Relaxed structures: Co5Ni

Films of Co5Ni with (10-10) faces were cut to different thicknesses. Each has the bulk's composition, and bare surfaces. Indices refer to the conventional cell of the ordered crystal (P-62m). On the hexagonal axes of the simpler crystal in which Co and Ni aren't told apart, (10-10) is of the type {11-20}. The in-plane lattice was held at the bulk's, and all atoms relaxed.

Co5Ni (P-62m), spin-polarized, relaxed in r2SCAN+rVV10:
{"group": "P-62m", "cell": {"a": 4.274, "c": 3.982}, "sites": [["Co", "2c", "1/3", "2/3", 0], ["Co", "3g", 0, 0.3331, 0.5], ["Ni", "1a", 0, 0, 0]]}

The (10-10) surface of Co5Ni (P-62m), 3.7 Å film, spin-polarized, relaxed in r2SCAN:
6
Lattice="3.9937 0 0 0 4.2884 0 0 0 15.4626" pbc="T T F"
Co 0 4.288 6.549
Co 1.997 1.431 6.582
Ni 0 2.136 7.731
Co 1.997 3.579 7.731
Co 1.997 1.431 8.88
Co 0 4.288 8.913

The (10-10) surface of Co5Ni (P-62m), 3.7 Å film, spin-polarized, relaxed in PBEsol:
6
Lattice="3.9617 0 0 0 4.2572 0 0 0 15.4626" pbc="T T F"
Co 0 0.055 6.578
Co 1.981 1.352 6.591
Ni 0 2.189 7.731
Co 1.981 3.513 7.731
Co 0 0.055 8.885
Co 1.981 1.352 8.872

The (10-10) surface of Co5Ni (P-62m), 3.7 Å film, spin-polarized, relaxed in r2SCAN+rVV10:
6
Lattice="3.9823 0 0 0 4.2735 0 0 0 15.4626" pbc="T T F"
Co 1.991 1.469 6.537
Co 0 4.26 6.558
Ni 0 2.078 7.731
Co 1.991 3.557 7.731
Co 1.991 1.469 8.926
Co 0 4.26 8.905

The (10-10) surface of Co5Ni (P-62m), 7.4 Å film, spin-polarized, relaxed in r2SCAN:
12
Lattice="3.9937 0 0 0 4.2884 0 0 0 19.1503" pbc="T T F"
Co 0 0.004 6.566
Co 1.997 1.415 6.574
Ni 0 2.138 7.653
Co 1.997 3.593 7.661
Co 1.997 1.45 8.95
Co 0 4.266 8.955
Co 0 2.122 10.195
Co 1.997 3.594 10.201
Co 1.997 1.448 11.49
Ni 0 4.282 11.497
Co 0 2.148 12.584
Co 1.997 3.56 12.577

The (10-10) surface of Co5Ni (P-62m), 7.4 Å film, spin-polarized, relaxed in PBEsol:
12
Lattice="3.9617 0 0 0 4.2572 0 0 0 19.1503" pbc="T T F"
Co 0 0.032 6.592
Co 1.981 1.38 6.602
Ni 0 2.155 7.701
Co 1.981 3.537 7.685
Co 1.981 1.414 8.963
Co 0 4.254 8.955
Co 0 2.125 10.195
Co 1.981 3.543 10.187
Ni 0 0.026 11.449
Co 1.981 1.408 11.466
Co 1.981 3.509 12.549
Co 0 2.16 12.559

The (10-10) surface of Co5Ni (P-62m), 7.4 Å film, spin-polarized, relaxed in r2SCAN+rVV10:
12
Lattice="3.9823 0 0 0 4.2735 0 0 0 19.1503" pbc="T T F"
Co 0 0 6.567
Co 1.991 1.415 6.575
Ni 0 2.129 7.661
Co 1.991 3.581 7.666
Co 1.991 1.444 8.952
Co 0 4.251 8.956
Co 0 2.114 10.195
Co 1.991 3.581 10.199
Co 1.991 1.444 11.484
Ni 0 4.265 11.489
Co 0 2.137 12.584
Co 1.991 3.552 12.575

The (10-10) surface of Co5Ni (P-62m), 11.1 Å film, spin-polarized, relaxed in r2SCAN:
18
Lattice="3.9937 0 0 0 4.2884 0 0 0 22.838" pbc="T T F"
Co 0 0.001 6.553
Co 1.997 1.407 6.577
Ni 0 2.138 7.638
Co 1.997 3.581 7.654
Co 1.997 1.439 8.946
Co 0 4.28 8.934
Co 0 2.144 10.181
Co 1.997 3.589 10.182
Co 1.997 1.444 11.419
Ni 0 4.284 11.419
Co 0 2.144 12.657
Co 1.997 3.589 12.656
Co 1.997 1.439 13.892
Co 0 4.28 13.904
Ni 0 2.138 15.2
Co 1.997 3.581 15.184
Co 0 0.001 16.285
Co 1.997 1.407 16.261

The (10-10) surface of Co5Ni (P-62m), 11.1 Å film, spin-polarized, relaxed in PBEsol:
18
Lattice="3.9617 0 0 0 4.2572 0 0 0 22.838" pbc="T T F"
Co 0 0.029 6.587
Co 1.981 1.381 6.595
Ni 0 2.151 7.693
Co 1.981 3.539 7.689
Co 1.981 1.422 8.962
Co 0 4.252 8.957
Co 0 2.128 10.192
Co 1.981 3.545 10.188
Co 1.981 1.424 11.419
Ni 0 4.253 11.419
Co 0 2.128 12.646
Co 1.981 3.545 12.65
Co 1.981 1.422 13.876
Co 0 4.252 13.881
Ni 0 2.151 15.145
Co 1.981 3.539 15.149
Co 1.981 1.381 16.243
Co 0 0.029 16.251

The (10-10) surface of Co5Ni (P-62m), 11.1 Å film, spin-polarized, relaxed in r2SCAN+rVV10:
18
Lattice="3.9823 0 0 0 4.2735 0 0 0 22.838" pbc="T T F"
Co 1.991 1.407 6.582
Co 0 4.272 6.561
Ni 0 2.13 7.652
Co 1.991 3.57 7.666
Co 0 4.264 8.942
Co 1.991 1.434 8.952
Co 0 2.135 10.184
Co 1.991 3.576 10.185
Co 1.991 1.438 11.419
Ni 0 4.268 11.419
Co 0 2.135 12.654
Co 1.991 3.576 12.653
Co 1.991 1.434 13.886
Co 0 4.264 13.896
Ni 0 2.13 15.186
Co 1.991 3.57 15.173
Co 1.991 1.407 16.256
Co 0 4.272 16.277

The (10-10) surface of Co5Ni (P-62m), 14.8 Å film, spin-polarized, relaxed in r2SCAN:
24
Lattice="3.9937 0 0 0 4.2884 0 0 0 26.5257" pbc="T T F"
Co 0 4.287 6.533
Co 1.997 1.408 6.553
Ni 0 2.137 7.621
Co 1.997 3.581 7.635
Co 1.997 1.438 8.923
Co 0 4.278 8.919
Co 0 2.137 10.164
Co 1.997 3.585 10.165
Co 1.997 1.439 11.411
Ni 0 4.284 11.403
Co 0 2.148 12.64
Co 1.997 3.583 12.645
Co 0 0.004 13.886
Co 1.997 1.439 13.881
Ni 0 2.14 15.123
Co 1.997 3.583 15.114
Co 1.997 1.441 16.361
Co 0 4.281 16.361
Co 0 2.134 17.607
Co 1.997 3.582 17.603
Co 1.997 1.437 18.891
Ni 0 4.282 18.905
Co 0 2.143 19.993
Co 1.997 3.552 19.973

The (10-10) surface of Co5Ni (P-62m), 14.8 Å film, spin-polarized, relaxed in PBEsol:
24
Lattice="3.9617 0 0 0 4.2572 0 0 0 26.5257" pbc="T T F"
Co 0 0.029 6.586
Co 1.981 1.381 6.595
Ni 0 2.152 7.693
Co 1.981 3.539 7.689
Co 1.981 1.421 8.96
Co 0 4.253 8.955
Co 0 2.127 10.192
Co 1.981 3.546 10.184
Co 1.981 1.422 11.425
Ni 0 4.254 11.417
Co 0 2.13 12.648
Co 1.981 3.545 12.65
Co 0 0.001 13.877
Co 1.981 1.417 13.876
Ni 0 2.125 15.108
Co 1.981 3.551 15.101
Co 1.981 1.417 16.342
Co 0 4.256 16.334
Co 0 2.125 17.57
Co 1.981 3.549 17.565
Ni 0 0.024 18.833
Co 1.981 1.411 18.837
Co 0 2.158 19.94
Co 1.981 3.51 19.93

The (10-10) surface of Co5Ni (P-62m), 14.8 Å film, spin-polarized, relaxed in r2SCAN+rVV10:
24
Lattice="3.9823 0 0 0 4.2735 0 0 0 26.5257" pbc="T T F"
Co 0 4.27 6.547
Co 1.991 1.409 6.565
Ni 0 2.129 7.641
Co 1.991 3.57 7.653
Co 1.991 1.434 8.936
Co 0 4.263 8.933
Co 0 2.129 10.174
Co 1.991 3.572 10.175
Co 1.991 1.434 11.416
Ni 0 4.269 11.409
Co 0 2.139 12.643
Co 1.991 3.571 12.646
Co 0 0.002 13.883
Co 1.991 1.434 13.88
Ni 0 2.132 15.117
Co 1.991 3.571 15.109
Co 1.991 1.436 16.351
Co 0 4.266 16.352
Co 0 2.126 17.593
Co 1.991 3.57 17.59
Co 1.991 1.434 18.873
Ni 0 4.266 18.885
Co 0 2.133 19.978
Co 1.991 3.545 19.96
